Relaxed structures: RuRhAlSi

Films of RuRhAlSi with (110) faces were cut to different thicknesses. Each has the bulk's composition, and bare surfaces. The in-plane lattice was held at the bulk's, and all atoms relaxed.

RuRhAlSi (F-43m), relaxed in r2SCAN+D3(BJ):
{"group": "F-43m", "cell": {"a": 5.854}, "sites": [["Al", "4c", 0.25, 0.25, 0.25], ["Rh", "4b", 0, 0, 0.5], ["Ru", "4a", 0, 0, 0], ["Si", "4d", 0.25, 0.25, 0.75]]}

The (110) surface of RuRhAlSi (F-43m), 4.2 Å film, relaxed in r2SCAN:
8
Lattice="5.8813 0 0 0 4.1587 0 0 0 15.0772" pbc="T T F"
Al 4.421 0 6.426
Rh 0.04 2.079 6.517
Ru 2.89 2.079 6.524
Si 1.471 0 6.668
Si 4.411 2.079 8.409
Rh 2.981 0 8.56
Ru 5.831 0 8.553
Al 1.48 2.079 8.651

The (110) surface of RuRhAlSi (F-43m), 4.2 Å film, relaxed in PBEsol:
8
Lattice="5.8753 0 0 0 4.1545 0 0 0 15.0772" pbc="T T F"
Al 4.413 0 6.395
Rh 0.045 2.077 6.525
Ru 2.883 2.077 6.539
Si 1.472 0 6.66
Si 4.41 2.077 8.417
Ru 5.821 0 8.539
Rh 2.983 0 8.553
Al 1.475 2.077 8.682

The (110) surface of RuRhAlSi (F-43m), 4.2 Å film, relaxed in r2SCAN+D3(BJ):
8
Lattice="5.8544 0 0 0 4.1397 0 0 0 15.0772" pbc="T T F"
Al 4.401 0 6.42
Rh 0.039 2.07 6.514
Ru 2.877 2.07 6.522
Si 1.464 0 6.663
Si 4.391 2.07 8.414
Rh 2.967 0 8.563
Ru 5.805 0 8.555
Al 1.474 2.07 8.658

The (110) surface of RuRhAlSi (F-43m), 6.2 Å film, relaxed in r2SCAN:
12
Lattice="5.8813 0 0 0 4.1587 0 0 0 17.1545" pbc="T T F"
Al 4.417 0 6.338
Si 1.48 0 6.573
Rh 0.015 2.079 6.586
Ru 2.925 2.079 6.585
Rh 2.965 0 8.577
Ru 5.841 0 8.577
Al 1.471 2.079 8.577
Si 4.396 2.079 8.577
Si 1.48 0 10.582
Rh 0.015 2.079 10.568
Ru 2.925 2.079 10.569
Al 4.417 0 10.816

The (110) surface of RuRhAlSi (F-43m), 6.2 Å film, relaxed in PBEsol:
12
Lattice="5.8753 0 0 0 4.1545 0 0 0 17.1545" pbc="T T F"
Al 4.414 0 6.318
Si 1.477 0 6.579
Rh 0.016 2.077 6.593
Ru 2.922 2.077 6.592
Rh 2.965 0 8.577
Ru 5.83 0 8.577
Al 1.468 2.077 8.577
Si 4.393 2.077 8.577
Si 1.477 0 10.576
Rh 0.016 2.077 10.562
Ru 2.922 2.077 10.563
Al 4.414 0 10.837

The (110) surface of RuRhAlSi (F-43m), 6.2 Å film, relaxed in r2SCAN+D3(BJ):
12
Lattice="5.8544 0 0 0 4.1397 0 0 0 17.1545" pbc="T T F"
Al 4.398 0 6.331
Si 1.472 0 6.569
Rh 0.016 2.07 6.584
Ru 2.912 2.07 6.584
Rh 2.951 0 8.577
Ru 5.812 0 8.577
Al 1.463 2.07 8.577
Si 4.376 2.07 8.577
Si 1.472 0 10.585
Rh 0.016 2.07 10.571
Ru 2.912 2.07 10.571
Al 4.398 0 10.823

The (110) surface of RuRhAlSi (F-43m), 8.3 Å film, relaxed in r2SCAN:
16
Lattice="5.8813 0 0 0 4.1587 0 0 0 19.2317" pbc="T T F"
Al 4.416 0 6.351
Si 1.493 0 6.537
Rh 0.02 2.079 6.584
Ru 2.919 2.079 6.587
Si 4.396 2.079 8.521
Rh 2.942 0 8.627
Ru 5.868 0 8.611
Al 1.472 2.079 8.568
Rh 0.001 2.079 10.605
Ru 2.927 2.079 10.62
Si 1.455 0 10.711
Al 4.412 0 10.663
Rh 2.961 0 12.648
Ru 5.86 0 12.645
Si 4.434 2.079 12.694
Al 1.475 2.079 12.88

The (110) surface of RuRhAlSi (F-43m), 8.3 Å film, relaxed in PBEsol:
16
Lattice="5.8753 0 0 0 4.1545 0 0 0 19.2317" pbc="T T F"
Al 4.412 0 6.331
Si 1.49 0 6.543
Rh 0.021 2.077 6.592
Ru 2.917 2.077 6.595
Si 4.392 2.077 8.529
Rh 2.939 0 8.626
Ru 5.86 0 8.613
Al 1.469 2.077 8.575
Rh 0.001 2.077 10.606
Ru 2.923 2.077 10.618
Si 1.455 0 10.702
Al 4.407 0 10.657
Rh 2.959 0 12.639
Ru 5.854 0 12.637
Si 4.428 2.077 12.689
Al 1.475 2.077 12.9

The (110) surface of RuRhAlSi (F-43m), 8.3 Å film, relaxed in r2SCAN+D3(BJ):
16
Lattice="5.8544 0 0 0 4.1397 0 0 0 19.2317" pbc="T T F"
Al 4.397 0 6.347
Si 1.485 0 6.537
Rh 0.021 2.07 6.585
Ru 2.906 2.07 6.588
Si 4.376 2.07 8.525
Rh 2.929 0 8.627
Ru 5.84 0 8.612
Al 1.465 2.07 8.57
Rh 0.002 2.07 10.605
Ru 2.912 2.07 10.619
Si 1.449 0 10.707
Al 4.392 0 10.661
Rh 2.948 0 12.646
Ru 5.833 0 12.643
Si 4.412 2.07 12.695
Al 1.469 2.07 12.885

The (110) surface of RuRhAlSi (F-43m), 10.4 Å film, relaxed in r2SCAN:
20
Lattice="5.8813 0 0 0 4.1587 0 0 0 21.309" pbc="T T F"
Al 4.42 0 6.316
Si 1.491 0 6.518
Rh 0.027 2.079 6.595
Ru 2.915 2.079 6.595
Si 4.406 2.079 8.5
Rh 2.944 0 8.63
Ru 5.869 0 8.628
Al 1.47 2.079 8.587
Si 1.456 0 10.654
Al 4.407 0 10.654
Ru 2.94 2.079 10.654
Rh 5.868 2.079 10.654
Rh 2.944 0 12.679
Ru 5.869 0 12.681
Al 1.47 2.079 12.722
Si 4.406 2.079 12.809
Rh 0.027 2.079 14.714
Ru 2.915 2.079 14.714
Si 1.491 0 14.791
Al 4.42 0 14.993

The (110) surface of RuRhAlSi (F-43m), 10.4 Å film, relaxed in PBEsol:
20
Lattice="5.8753 0 0 0 4.1545 0 0 0 21.309" pbc="T T F"
Al 4.416 0 6.3
Si 1.49 0 6.527
Rh 0.028 2.077 6.603
Ru 2.913 2.077 6.604
Si 4.401 2.077 8.507
Rh 2.941 0 8.633
Ru 5.861 0 8.631
Al 1.468 2.077 8.594
Si 1.453 0 10.654
Al 4.402 0 10.654
Ru 2.938 2.077 10.654
Rh 5.86 2.077 10.654
Rh 2.941 0 12.676
Ru 5.861 0 12.678
Al 1.468 2.077 12.715
Si 4.401 2.077 12.802
Rh 0.028 2.077 14.706
Ru 2.913 2.077 14.705
Si 1.49 0 14.782
Al 4.416 0 15.009

The (110) surface of RuRhAlSi (F-43m), 10.4 Å film, relaxed in r2SCAN+D3(BJ):
20
Lattice="5.8544 0 0 0 4.1397 0 0 0 21.309" pbc="T T F"
Al 4.401 0 6.316
Si 1.483 0 6.521
Rh 0.027 2.07 6.6
Ru 2.902 2.07 6.6
Si 4.385 2.07 8.507
Rh 2.931 0 8.634
Ru 5.841 0 8.631
Al 1.463 2.07 8.592
Si 1.449 0 10.654
Al 4.387 0 10.654
Ru 2.927 2.07 10.654
Rh 5.842 2.07 10.654
Rh 2.931 0 12.675
Ru 5.841 0 12.677
Al 1.463 2.07 12.717
Si 4.385 2.07 12.802
Rh 0.027 2.07 14.709
Ru 2.902 2.07 14.709
Si 1.483 0 14.787
Al 4.401 0 14.993
